Crystal record: In2B3NP4 (Cm)

This crystal was derived from In2Ga3NP4 (Cm; itself made from GaP by substitution) by replacing Ga by B.

How was it computed?
PBEsol: plane-wave DFT (VASP), gave the structure
PET-OMat-S: machine-learned potential, relaxed for itself

Computing times, on virtual CPUs of a shared server
Method | k-points | One run
PBEsol (VASP) | 9×9×9 | 2.6 min on 8 CPUs
r2SCAN (VASP) | 9×9×9 | 6.8 min on 12 CPUs
PET-OMat-S | n/a | under 1 s on 1 CPU
One run is the wall time to compute the 10-atom cell from scratch, at fixed geometry with those k-points, plus any analysis of its bands, orbitals and charges, which differs between methods.

The cell's proportions changed by 32% as it relaxed. A machine-learned potential finds that this structure, once disturbed, distorts and gains at least 83 meV per atom. The density of states is a broadened average over interpolated bands, and can be 20% or more from the value at the Fermi level itself. The formation energy's elemental references include orthorhombic P.

Where are the atoms?
Monoclinic, Cm (No. 8), with a = 11.337 Å, b = 2.976 Å, c = 9.497 Å, β = 118.3°
N 2a (0.6404, 0, 0.735)
P 2a (0.9699, 0, 0.187), 2a (0.1833, 0, 0.027), 2a (0.3927, 0, 0.882), 2a (0.7959, 0, 0.361)
B 2a (0.9976, 0, 0.998), 2a (0.1950, 0, 0.817), 2a (0.7871, 0, 0.148)
In 2a (0.4206, 0, 0.629), 2a (0.6174, 0, 0.467)

What does the calculation predict?
Method | Formation energy (eV/atom) | Volume per atom (Å³) | Bulk modulus (GPa) | Density of states at E_F (states/eV per atom)
PBEsol | 0.015 | 14.10 | n/a | 0.29
PET-OMat-S | 0.042 | 14.60 | 106 | n/a

It has no band gap in PBEsol.

What is known of its stability?
At 0 K, PET-OMat-S finds it unstable, with imaginary vibration in a supercell of 80 atoms (down to 135i cm⁻¹).